Computed properties of LiCrCoIO6 (R3)

LiCrCoIO6 was built from LiNi2IO6 (R3) by replacing Ni by Co, then replacing 50% of the Co by Cr in an ordered pattern.

How was it computed?
The geometry is from PBEsol (VASP, 520 eV cutoff) under symmetry constraints. Single-point runs followed with the hybrid HSE06 (VASP).

Computing times, on virtual CPUs of a shared AMD EPYC server
Method | k-points | One run
PBEsol (VASP) | 8×8×8 | 3.1 min on 6 CPUs
r2SCAN (VASP) | 8×8×8 | 21 min on 8 CPUs
TASK (VASP) | 8×8×8 | 29 min on 8 CPUs
HSE06 (VASP) | 3×3×3 | 44 min on 16 CPUs
RPA@r2SCAN (VASP) | n/a | 1.7 h on 16 CPUs
One run is the wall time to compute the 10-atom cell from scratch, at fixed geometry with those k-points, plus any analysis of its bands, orbitals and charges, which differs between methods. Semilocal runs correct the energies, forces and stresses of HSE06 (VASP) for a coarse k-mesh, and a single run's time leaves them out. The RPA's time for a cell covers about twenty starts of its program, on the primitive cell and several k-meshes, which count as one run.

Spin-orbit coupling is left out of the properties listed below, though the crystal holds I. The formation energy's elemental references include the I2 molecule. The HSE06 k-mesh is coarse, which can put its gap about 0.05 eV off. The spins were started parallel, and another order may lie lower.

Where are the atoms?
The crystal is trigonal, R3 (No. 146, hexagonal axes), with a = 5.188 Å, c = 12.934 Å. Its sites are Li 3a (0, 0, 0.0035); O 9b (0.3235, 0.0573, 0.1283), 9b (0.2938, 0.3698, 0.2875); Cr 3a (0, 0, 0.2186); Co 3a (0, 0, 0.7209); I 3a (0, 0, 0.5074).

What is known of its stability?
At 0 K, the machine-learned potential MACE-MPA-0 finds it unstable, with imaginary vibration in a supercell of 80 atoms (down to 91i cm⁻¹). Its PBEsol energy of mixing from LiCo2IO6 and LiCr2IO6 in the R3 structure is +13 meV/atom. The RPA's numerical error is about 5 meV per atom in a crystal with a clear gap and 15 in one without (40 in a magnetic metal), or at times three times that, so it doesn't resolve smaller differences. Its formation energies count from magnetic elements whose own energies can be 0.1 to 0.2 eV per atom off. In RPA@r2SCAN (VASP), at the PBEsol geometry and so with some strain energy, this crystal's formation energy from the elements is −1.189 eV/atom, and its energy of mixing from LiCo2IO6 and LiCr2IO6 in the R3 structure is 25.4 meV/atom.

What does the calculation predict?
Property | PBEsol | HSE06
Band gap (eV) | 0.43 | 2.60
Formation energy (eV/atom) | −1.237 | n/a
Spin moment per atom (μB) | 0.30 | 0.30
Volume per atom (Å³) | 10.05 | n/a

In PBEsol the valence edge is mainly Cr d and O p; the conduction edge is mainly Co d and Cr d. TASK in the program VASP disagrees on the spin moment per atom, giving 0.67 μB. The machine-learned potential MACE-MPA-0 disagrees on the volume per atom, giving 11.59 Å³. The Bethe-Salpeter method HSE06+BSE in the program VASP has no result, as it needs a gap in the underlying bands, and they have none. PBEsol+DMFT in the program w2dynamics has no result, as its moments came out too far above those with which the cell was relaxed.